Relaxed structures: Ge4Te3Se

In Ge4Te3Se, every Ge atom was replaced by Cd, Sn or Pb. Each began in the structure of Ge4Te3Se, and the atoms and the lattice relaxed within its symmetry.

Ge4Te3Se (R3m), relaxed in PBE (CP2K):
{"group": "R3m", "cell": {"a": 8.333, "c": 11.158}, "sites": [["Ge", "3a", 0, 0, 0.0077], ["Ge", "9b", 0.0154, 0.5077, 0.0094], ["Se", "3a", 0, 0, 0.463], ["Te", "9b", 0.0007, 0.5003, 0.4723]]}

Cd4Te3Se (R3m), unstable to distortion according to a learned potential, relaxed in PBEsol (our DFT code):
{"group": "R3m", "cell": {"a": 8.391, "c": 10.24}, "sites": [["Cd", "3a", 0, 0, 0.0198], ["Cd", "9b", 0.1783, 0.3566, 0.3348], ["Se", "3a", 0, 0, 0.5084], ["Te", "9b", 0.0022, 0.5011, 0.5171]]}

Cd4Te3Se (R3m), unstable to distortion according to a learned potential, relaxed in PBE (CP2K):
{"group": "R3m", "cell": {"a": 8.605, "c": 10.515}, "sites": [["Cd", "3a", 0, 0, 0.0188], ["Cd", "9b", 0.1796, 0.3593, 0.3321], ["Se", "3a", 0, 0, 0.5143], ["Te", "9b", 0.0011, 0.5006, 0.5182]]}

Sn4Te3Se (R3m), relaxed in PBEsol (our DFT code):
{"group": "R3m", "cell": {"a": 8.795, "c": 10.892}, "sites": [["Se", "3a", 0, 0, 0.4761], ["Sn", "3a", 0, 0, 0.9888], ["Sn", "9b", 0.0205, 0.5102, 0.9988], ["Te", "9b", 0, 0.5, 0.4849]]}

Sn4Te3Se (R3m), relaxed in PBE (CP2K):
{"group": "R3m", "cell": {"a": 8.965, "c": 11.373}, "sites": [["Se", "3a", 0, 0, 0.4691], ["Sn", "3a", 0, 0, 0.9992], ["Sn", "9b", 0.0173, 0.5087, 0.0032], ["Te", "9b", 0.0005, 0.5003, 0.4794]]}

Pb4Te3Se (R3m), relaxed in PBEsol (our DFT code):
{"group": "R3m", "cell": {"a": 9.022, "c": 11.105}, "sites": [["Pb", "3a", 0, 0, 0.986], ["Pb", "9b", 0.0202, 0.5101, 0.9985], ["Se", "3a", 0, 0, 0.4813], ["Te", "9b", 0.1669, 0.3337, 0.8177]]}

Pb4Te3Se (R3m), relaxed in r2SCAN (our DFT code):
{"group": "R3m", "cell": {"a": 9.149, "c": 11.339}, "sites": [["Pb", "3a", 0, 0, 0.9872], ["Pb", "9b", 0.0226, 0.5113, 0.0005], ["Se", "3a", 0, 0, 0.4749], ["Te", "9b", 0.1669, 0.3338, 0.8175]]}

Pb4Te3Se (R3m), relaxed in PBE (CP2K):
{"group": "R3m", "cell": {"a": 9.221, "c": 11.428}, "sites": [["Pb", "3a", 0, 0, 0.989], ["Pb", "9b", 0.0216, 0.5108, 0.0004], ["Se", "3a", 0, 0, 0.4764], ["Te", "9b", 0.0001, 0.5, 0.4831]]}

Sn4Te3Se (R3m), held on the lattice of Ge4Te3Se, relaxed in PBEsol (our DFT code):
{"group": "R3m", "cell": {"a": 8.225, "c": 10.376}, "sites": [["Se", "3a", 0, 0, 0.4895], ["Sn", "3a", 0, 0, 0.9895], ["Sn", "9b", 0.1667, 0.3334, 0.3228], ["Te", "9b", 0.1667, 0.3334, 0.8229]]}

Sn4Te3Se (R3m), held on the lattice of Ge4Te3Se, relaxed in PBE (CP2K):
{"group": "R3m", "cell": {"a": 8.34, "c": 11.066}, "sites": [["Se", "3a", 0, 0, 0.4895], ["Sn", "3a", 0, 0, 0.9895], ["Sn", "9b", 0.1667, 0.3333, 0.3228], ["Te", "9b", 0, 0.5, 0.4895]]}
